Relaxed structures: GaAl2N3

One point defect at a time was put into GaAl2N3: N vacancy (site 1 of 6); N vacancy (site 5 of 6); Ga-on-Al antisite (site 3 of 4). The perfect cell has 48 atoms. Its lattice was held, and the atoms relaxed.

A neutral N vacancy (site 1 of 6) in GaAl2N3 (P3m1), 48-atom cell, spin-polarized, relaxed in PBE (VASP):
{"group": "P3m1", "cell": {"a": 6.316, "c": 15.291}, "sites": [["Al", "1a", 0, 0, 0.1653], ["Al", "1a", 0, 0, 0.8397], ["Al", "1b", "1/3", "2/3", 0.0015], ["Al", "1b", "1/3", "2/3", 0.3291], ["Al", "3d", 0.0018, 0.5009, 0.8368], ["Al", "3d", 0.3334, 0.1667, 0.0017], ["Al", "3d", 0.3337, 0.1669, 0.3288], ["Al", "3d", 0.5, 0, 0.1652], ["Ga", "1a", 0, 0, 0.4958], ["Ga", "1b", "1/3", "2/3", 0.6689], ["Ga", "3d", 0.3178, 0.1589, 0.6715], ["Ga", "3d", 0.5003, 0.0006, 0.4976], ["N", "1a", 0, 0, 0.0397], ["N", "1a", 0, 0, 0.3657], ["N", "1b", "1/3", "2/3", 0.2034], ["N", "1b", "1/3", "2/3", 0.5396], ["N", "1b", "1/3", "2/3", 0.8769], ["N", "3d", 0.0001, 0.5001, 0.7129], ["N", "3d", 0.3319, 0.166, 0.5403], ["N", "3d", 0.3329, 0.1665, 0.8759], ["N", "3d", 0.3334, 0.1667, 0.2033], ["N", "3d", 0.5, 0, 0.3665], ["N", "3d", 0.5001, 0.0002, 0.0398]]}

A neutral N vacancy (site 5 of 6) in GaAl2N3 (P3m1), 48-atom cell, spin-polarized, relaxed in PBE (VASP):
{"group": "P3m1", "cell": {"a": 6.316, "c": 15.291}, "sites": [["Al", "1a", 0, 0, 0.1602], ["Al", "1a", 0, 0, 0.8383], ["Al", "1b", "1/3", "2/3", 0.0016], ["Al", "1b", "1/3", "2/3", 0.3284], ["Al", "3d", 0.0008, 0.5004, 0.839], ["Al", "3d", 0.0013, 0.5007, 0.1648], ["Al", "3d", 0.3323, 0.1662, 0.328], ["Al", "3d", 0.3325, 0.1662, 0.0031], ["Ga", "1a", 0, 0, 0.4966], ["Ga", "1b", "1/3", "2/3", 0.6697], ["Ga", "3d", 0.3336, 0.1668, 0.6696], ["Ga", "3d", 0.5001, 0.0002, 0.4963], ["N", "1a", 0, 0, 0.3662], ["N", "1a", 0, 0, 0.7138], ["N", "1b", "1/3", "2/3", 0.2036], ["N", "1b", "1/3", "2/3", 0.5399], ["N", "1b", "1/3", "2/3", 0.8771], ["N", "3d", 0.0015, 0.5008, 0.0404], ["N", "3d", 0.332, 0.166, 0.878], ["N", "3d", 0.3324, 0.1662, 0.2023], ["N", "3d", 0.3334, 0.1667, 0.54], ["N", "3d", 0.5001, 0.0002, 0.7142], ["N", "3d", 0.5001, 0.0003, 0.3658]]}

A neutral Ga-on-Al antisite (site 3 of 4) in GaAl2N3 (P3m1), 48-atom cell, relaxed in PBE (VASP):
{"group": "P3m1", "cell": {"a": 6.316, "c": 15.291}, "sites": [["Al", "1a", 0, 0, 0.8382], ["Al", "1b", "1/3", "2/3", 0.0013], ["Al", "1b", "1/3", "2/3", 0.329], ["Al", "3d", 0.0001, 0.5, 0.8377], ["Al", "3d", 0.0001, 0.5001, 0.165], ["Al", "3d", 0.334, 0.167, 0.3296], ["Al", "3d", 0.3347, 0.1673, 0.0006], ["Ga", "1a", 0, 0, 0.1647], ["Ga", "1a", 0, 0, 0.4967], ["Ga", "1b", "1/3", "2/3", 0.6694], ["Ga", "3d", 0.0002, 0.5001, 0.4971], ["Ga", "3d", 0.3332, 0.1666, 0.6695], ["N", "1a", 0, 0, 0.0361], ["N", "1a", 0, 0, 0.3668], ["N", "1a", 0, 0, 0.7134], ["N", "1b", "1/3", "2/3", 0.2037], ["N", "1b", "1/3", "2/3", 0.5403], ["N", "1b", "1/3", "2/3", 0.8765], ["N", "3d", 0.0001, 0.5, 0.7131], ["N", "3d", 0.0004, 0.5002, 0.3673], ["N", "3d", 0.3332, 0.1666, 0.5401], ["N", "3d", 0.334, 0.167, 0.876], ["N", "3d", 0.341, 0.1705, 0.205], ["N", "3d", 0.5, 0.0001, 0.0401]]}
